Relaxed structures: Mg2Cd5HgTe8

One point defect at a time was put into Mg2Cd5HgTe8: Cd vacancy (site 3 of 3); Hg-on-Te antisite (site 1 of 6); Te vacancy (site 4 of 6). The perfect cell has 32 atoms. Its lattice was held, and the atoms relaxed.

Mg2Cd5HgTe8 (Cm), relaxed in PBEsol:
{"group": "Cm", "cell": {"a": 15.881, "b": 9.159, "c": 7.935, "beta": 109.5}, "sites": [["Cd", "2a", 0.2505, 0.5, 0.5001], ["Cd", "4b", 0, 0.2491, 0.4997], ["Cd", "4b", 0.2499, 0.2502, 0.0003], ["Hg", "2a", 0.4999, 0, 0.9994], ["Mg", "2a", 0.2499, 0, 0.4996], ["Mg", "2a", 0.4994, 0.5, 0.001], ["Te", "2a", 0.0628, 0.5, 0.376], ["Te", "2a", 0.0636, 0, 0.3733], ["Te", "2a", 0.3114, 0, 0.8721], ["Te", "2a", 0.3134, 0.5, 0.8761], ["Te", "4b", 0.0622, 0.2474, 0.8753], ["Te", "4b", 0.3123, 0.2485, 0.3759]]}

A neutral Cd vacancy (site 3 of 3) in Mg2Cd5HgTe8 (Cm), 32-atom cell, relaxed in r2SCAN:
31
Lattice="0 -9.2402 0 -8.0099 4.6201 0.0006 -2.6688 4.6201 -15.094" pbc="T T T"
Cd -6.745 -2.191 -15.058
Mg -10.575 0 -15.062
Cd -6.745 2.191 -15.058
Hg -2.675 0 -15.007
Te -4.019 -2.358 -14.139
Te -4.019 2.358 -14.139
Te -7.976 4.62 -14.121
Te -8.045 0 -13.888
Cd -3.965 -2.277 -11.273
Cd -3.965 2.277 -11.273
Mg -8.046 4.62 -11.298
Te -5.493 0 -10.469
Te -9.273 2.235 -10.454
Te -9.273 7.005 -10.454
Te -5.367 4.62 -10.372
Hg -5.305 0 -7.703
Cd -9.337 2.311 -7.657
Cd -9.337 6.929 -7.657
Mg -5.334 4.62 -7.568
Te -2.679 -4.62 -6.637
Te -6.662 -2.32 -6.621
Te -2.658 0 -6.587
Te -6.662 2.32 -6.621
Cd -2.667 -4.62 -3.794
Cd -6.676 -2.312 -3.777
Mg -2.666 0 -3.751
Cd -6.676 2.312 -3.777
Te -3.994 -2.296 -2.823
Te -8.011 0 -2.8
Te -3.994 2.296 -2.823
Te -8.03 4.62 -2.793

A neutral Cd vacancy (site 3 of 3) in Mg2Cd5HgTe8 (Cm), 32-atom cell, relaxed in PBEsol:
31
Lattice="0 -9.1594 0 -7.9403 4.5797 0.0007 -2.6454 4.5797 -14.9591" pbc="T T T"
Cd -6.685 -2.168 -14.905
Mg -10.445 0 -14.905
Hg -2.648 0 -14.88
Cd -6.685 2.168 -14.905
Te -3.981 -2.331 -14.001
Te -3.981 2.331 -14.001
Te -7.907 4.58 -13.991
Te -7.937 0 -13.675
Cd -3.922 -2.243 -11.155
Cd -3.922 2.243 -11.155
Mg -8.029 4.58 -11.166
Te -5.479 0 -10.404
Te -9.171 2.129 -10.39
Te -9.171 7.03 -10.39
Te -5.324 4.58 -10.305
Hg -5.277 0 -7.649
Cd -9.263 2.286 -7.617
Cd -9.263 6.873 -7.617
Mg -5.289 4.58 -7.51
Te -2.645 -4.58 -6.572
Te -6.619 -2.287 -6.566
Te -2.641 0 -6.572
Te -6.619 2.287 -6.566
Cd -2.646 -4.58 -3.756
Cd -6.616 -2.29 -3.748
Mg -2.642 0 -3.736
Cd -6.616 2.29 -3.748
Te -3.966 -2.285 -2.78
Te -7.942 0 -2.775
Te -3.966 2.285 -2.78
Te -7.946 4.58 -2.767

A neutral Hg-on-Te antisite (site 1 of 6) in Mg2Cd5HgTe8 (Cm), 32-atom cell, relaxed in r2SCAN:
32
Lattice="0 -9.2402 0 -8.0099 4.6201 0.0006 -2.6688 4.6201 -15.094" pbc="T T T"
Cd -6.711 2.302 -15.053
Hg -10.599 4.621 -15.081
Te -4.032 -2.382 -14.263
Te -8.054 -0.097 -14.274
Te -4.02 2.291 -14.135
Te -8.045 4.51 -13.819
Cd -4.281 -2.537 -11.495
Cd -8.075 -0.358 -11.498
Cd -4.075 2.172 -11.314
Mg -8.094 4.469 -10.866
Hg -9.577 1.89 -10.552
Te -5.429 -0.147 -10.383
Te -5.379 4.468 -10.23
Te -9.453 6.809 -10.238
Cd -8.82 3.228 -8.153
Hg -5.34 0.017 -7.462
Cd -1.444 -6.66 -7.362
Mg -5.08 -4.539 -7.414
Te -2.436 -4.143 -6.7
Te -6.677 -2.332 -6.613
Te -6.523 2.451 -6.592
Te -2.646 0.149 -6.548
Cd -2.653 -4.537 -3.876
Cd -6.662 -2.305 -3.779
Mg -2.666 0.021 -3.764
Cd -6.657 2.331 -3.772
Te -3.964 2.33 -2.861
Te -3.998 -2.251 -2.794
Te -7.996 0.015 -2.817
Te -8.039 4.626 -2.82
Mg -0.037 -0.065 -0.034
Cd -4.076 2.136 -0.025

A neutral Hg-on-Te antisite (site 1 of 6) in Mg2Cd5HgTe8 (Cm), 32-atom cell, relaxed in PBEsol:
32
Lattice="0 -9.1594 0 -7.9403 4.5797 0.0007 -2.6454 4.5797 -14.9591" pbc="T T T"
Cd -6.657 2.289 -14.92
Hg -10.514 4.565 -14.935
Te -4.001 -2.354 -14.121
Te -7.968 -0.089 -14.134
Te -3.991 2.257 -14.014
Te -7.972 4.479 -13.711
Cd -4.248 -2.508 -11.369
Cd -7.988 -0.351 -11.378
Cd -4.033 2.165 -11.219
Mg -8.07 4.347 -10.759
Hg -9.537 1.808 -10.389
Te -5.374 -0.135 -10.295
Te -9.367 6.733 -10.16
Te -5.355 4.416 -10.15
Cd -8.798 3.101 -7.983
Mg -5.023 -4.482 -7.36
Hg -5.3 0.015 -7.435
Cd -1.415 -6.575 -7.337
Te -2.374 -4.061 -6.66
Te -6.625 -2.296 -6.558
Te -2.631 0.185 -6.52
Te -6.454 2.426 -6.536
Cd -2.607 -4.475 -3.842
Cd -6.603 -2.272 -3.752
Mg -2.64 0.03 -3.741
Cd -6.59 2.315 -3.737
Te -3.966 -2.233 -2.775
Te -7.916 0.024 -2.79
Te -3.921 2.341 -2.848
Te -7.952 4.595 -2.808
Mg -0.033 -0.066 -0.029
Cd -4.037 2.126 -0.027

A neutral Te vacancy (site 4 of 6) in Mg2Cd5HgTe8 (Cm), 32-atom cell, relaxed in r2SCAN:
31
Lattice="0 -9.2402 0 -8.0099 4.6201 0.0006 -2.6688 4.6201 -15.094" pbc="T T T"
Cd -6.702 2.35 -15.078
Cd -6.702 6.89 -15.078
Te -8.082 0 -14.163
Te -8.052 4.62 -14.052
Te -4.039 -2.305 -14.029
Te -4.039 2.305 -14.029
Cd -8.614 0 -11.441
Mg -8.026 4.62 -11.286
Cd -3.905 -2.467 -11.213
Cd -3.905 2.467 -11.213
Te -9.313 2.376 -10.169
Te -5.424 4.62 -10.174
Te -9.313 6.864 -10.169
Hg -4.772 0 -9.407
Mg -5.433 -4.62 -7.25
Cd -9.223 -2.415 -7.129
Cd -9.223 2.415 -7.129
Te -6.498 -2.138 -6.673
Te -6.498 2.138 -6.673
Te -2.675 -4.62 -6.574
Te -2.856 0 -6.628
Cd -6.664 -2.343 -3.876
Cd -6.664 2.343 -3.876
Cd -2.692 -4.62 -3.754
Mg -2.699 0 -3.84
Te -4.003 -2.28 -2.793
Te -7.999 0 -2.844
Te -4.003 2.28 -2.793
Te -8.07 4.62 -2.805
Hg -0.025 -4.62 -0.062
Mg -0.082 0 -0.005

A neutral Te vacancy (site 4 of 6) in Mg2Cd5HgTe8 (Cm), 32-atom cell, relaxed in PBEsol:
31
Lattice="0 -9.1594 0 -7.9403 4.5797 0.0007 -2.6454 4.5797 -14.9591" pbc="T T T"
Cd -6.645 2.326 -14.942
Cd -6.645 6.833 -14.942
Te -8.025 0 -14.063
Te -7.998 4.58 -13.961
Te -4.027 -2.272 -13.869
Te -4.027 2.272 -13.869
Cd -8.608 0 -11.375
Mg -7.951 4.58 -11.202
Cd -3.924 -2.371 -11.054
Cd -3.924 2.371 -11.054
Te -9.246 2.353 -10.076
Te -5.376 4.58 -10.07
Te -9.246 6.806 -10.076
Hg -4.594 0 -9.208
Mg -5.402 4.58 -7.169
Cd -9.106 -2.362 -7.109
Cd -9.106 2.362 -7.109
Te -6.403 -2.063 -6.625
Te -2.788 0 -6.623
Te -6.403 2.063 -6.625
Te -2.638 -4.58 -6.524
Cd -6.605 -2.306 -3.845
Mg -2.684 0 -3.823
Cd -6.605 2.306 -3.845
Cd -2.654 -4.58 -3.729
Te -3.97 -2.273 -2.774
Te -7.929 0 -2.807
Te -3.97 2.273 -2.774
Te -7.989 4.58 -2.816
Hg -0.065 -4.58 -0.034
Mg -0.114 0 -0.009
